Computed properties of Na2Ga2STe3 (P3m1)

Na2Ga2STe3 was modelled from In2Ga2STe3 (P3m1; itself made from GaTe by substitution) by replacing In by Na.

rVV10: plane-wave DFT (our DFT code), gave the structure
HSE06+D3(BJ): hybrid DFT (our DFT code), relaxed for itself

Computing times, on virtual CPUs of a shared AMD EPYC server
Method | k-points | One run
rVV10 (our DFT code) | 11×11×2 | 56 s on 1 CPU
r2SCAN+D3(BJ) (our DFT code) | 11×11×2 | 43 s on 1 CPU
HSEsol (our DFT code) | 6×6×1 | 59 s on 2 CPUs
HSE06+D3(BJ) (our DFT code) | 10×10×2 | 72 s on 6 CPUs
One run is the wall time to compute the 8-atom cell from scratch, at fixed geometry with those k-points, plus any analysis of its bands, orbitals and charges, which differs between methods.

A machine-learned potential finds that this structure, once disturbed, distorts and gains at least 313 meV per atom. The formation energy's elemental references include the S8 molecule. HSE06+D3(BJ) (our DFT code): In tests on layered crystals, this functional made a layer's own lattice about 1% too small, and put the layers about 3% too close. HSE06+D3(BJ) tends to make a metal's bands too wide and its moments too large, so a GGA is often nearer to measurement. The density of states is a broadened average over interpolated bands, and can be 20% or more from the value at the Fermi level itself. The geometry comes from the rVV10 functional, which tends to make lattice constants too large, by up to about 3%.

The crystal is trigonal (P3m1). Its primitive cell in extended XYZ format, in Å:
8
Lattice="2.1093 3.6534 0 -4.2186 0 0 0 0 16.6855" pbc="T T T"
S -2.109 1.218 9.671
Ga -2.109 1.218 3.21
Ga -2.109 1.218 5.732
Na 0 2.436 10.291
Na 0 2.436 13.523
Te -2.109 1.218 15.391
Te 0 2.436 6.96
Te 0 2.436 1.962

At 0 K, rVV10 finds it unstable, with imaginary vibration at the zone centre (down to 43i cm⁻¹).

Property | Method and value
Formation energy (eV/atom) | rVV10 gives −0.228, HSE06+D3(BJ) gives −0.175
Volume per atom (Å³) | rVV10 gives 32.14, HSE06+D3(BJ) gives 28.61
Density of states at E_F (states/eV per atom) | rVV10 gives 0.95, HSE06+D3(BJ) gives 0.53
Highest phonon at Γ (cm⁻¹) | rVV10 gives 327

It has no band gap in rVV10, and the states at the Fermi level are mainly S p and Te p. It has none in HSE06+D3(BJ) either. rVV10 in the program VASP has no result, as its relaxation didn't settle in 14 steps. BEEF-vdW in the program VASP has no result, as its relaxation didn't settle in 14 steps.